RhPdNi2Ga2 (P4mm)

This crystal was modelled from RhPdNi2Ge2 (P4mm) by replacing Ge by Ga.

Method
Structure relaxed by r2SCAN in the program VASP. Also run on that structure: LDA (GPAW). Relaxed separately: PBEsol (VASP) and the machine-learned potential PET-OMat-S.

Computing times, on virtual CPUs of a shared Intel Xeon server
Method | k-points | One run
r2SCAN (VASP) | 11×11×6 | not given
PBEsol (VASP) | 11×11×6 | not given
LDA (GPAW) | 11×11×6 | 2.6 min on 2 CPUs
SCAN (VASP) | 11×11×6 | not given
PET-OMat-S | n/a | under 1 s on 1 CPU
One run is the wall time to compute the 6-atom cell from scratch, at fixed geometry with those k-points, plus any analysis of its bands, orbitals and charges, which differs between methods.

The properties listed below are for a state with no moment on Ni. The density of states is a broadened average over interpolated bands, and can be 20% or more from the value at the Fermi level itself.

Properties
Formation energy (eV/atom): r2SCAN gives −0.391, PBEsol gives −0.397, PET-OMat-S gives −0.369
Volume per atom (Å³): r2SCAN gives 13.20, PBEsol gives 13.03, PET-OMat-S gives 13.62
Bulk modulus (GPa): PET-OMat-S gives 160
Density of states at E_F (states/eV per atom): r2SCAN gives 0.69, PBEsol gives 0.75, LDA gives 0.75

It has no band gap in r2SCAN, and the states at the Fermi level are mainly Ni d and Rh d.

Stability
At 0 K, PET-OMat-S finds no imaginary vibration in a supercell of 48 atoms.

Structure
data_RhPdNi2Ga2
_symmetry_space_group_name_H-M 'P4mm'
_symmetry_Int_Tables_number 99
_cell_length_a 3.552
_cell_length_b 3.552
_cell_length_c 6.278
_cell_angle_alpha 90
_cell_angle_beta 90
_cell_angle_gamma 90
loop_
_atom_site_label
_atom_site_fract_x
_atom_site_fract_y
_atom_site_fract_z
Ni1 0 0.5 0.0013
Ga1 0 0 0.738
Ga2 0.5 0.5 0.2617
Rh1 0 0 0.343
Pd1 0.5 0.5 0.6558